Crystal record: Co3RuCu2Al6 (I4mm)

This crystal was derived from Rh2CuAl3 (P4/mmm) by replacing Rh by Ru, then replacing 75% of the Ru by Co in an ordered pattern.

We optimised the atoms and lattice with plane-wave r2SCAN in VASP, keeping the symmetry. For comparison we relaxed it with PBEsol (VASP) and the machine-learned potential PET-OMat-S.

Computing times, on virtual CPUs of a shared Intel Xeon server
Method | k-points | One run
r2SCAN (VASP) | 7×7×7 | not given
r2SCAN (GPAW) | 7×7×7 | 15 min on 8 CPUs
PBEsol (VASP) | 7×7×7 | not given
mBEEF (VASP) | 7×7×7 | not given
PET-OMat-S | n/a | under 1 s on 1 CPU
One run is the wall time to compute the 12-atom cell from scratch, at fixed geometry with those k-points, plus any analysis of its bands, orbitals and charges, which differs between methods.

The properties listed below are for a state with no moment on Co. The density of states is a broadened average over interpolated bands, and can be 20% or more from the value at the Fermi level itself. A review of the runs doubts the density of states, as the average over energy may be far from the value at the Fermi level itself, and can even change the other way.

data_Co3RuCu2Al6
_symmetry_space_group_name_H-M 'I4mm'
_symmetry_Int_Tables_number 107
_cell_length_a 4.065
_cell_length_b 4.065
_cell_length_c 17.668
_cell_angle_alpha 90
_cell_angle_beta 90
_cell_angle_gamma 90
loop_
_atom_site_label
_atom_site_fract_x
_atom_site_fract_y
_atom_site_fract_z
Al1 0 0.5 0.2485
Al2 0 0.5 0.0893
Al3 0 0.5 0.4124
Cu1 0 0 0.0003
Cu2 0 0 0.5025
Co1 0 0 0.1671
Co2 0 0 0.6672
Co3 0 0 0.3305
Ru1 0 0 0.832

Property | Method and value
Formation energy (eV/atom) | r2SCAN gives −0.499, PBEsol gives −0.509, PET-OMat-S gives −0.492
Volume per atom (Å³) | r2SCAN gives 12.17, PBEsol gives 12.16, PET-OMat-S gives 12.53
Bulk modulus (GPa) | PET-OMat-S gives 152
Density of states within 0.4 eV of E_F (states/eV per atom) | r2SCAN gives 0.34, PBEsol gives 0.40

It has no band gap in r2SCAN, and the states at the Fermi level are mainly Co d.

At 0 K, PET-OMat-S finds no imaginary vibration in a supercell of 48 atoms. Its r2SCAN energy of mixing from Ru2CuAl3 and Co2CuAl3 in the P4/mmm structure is +7 meV/atom.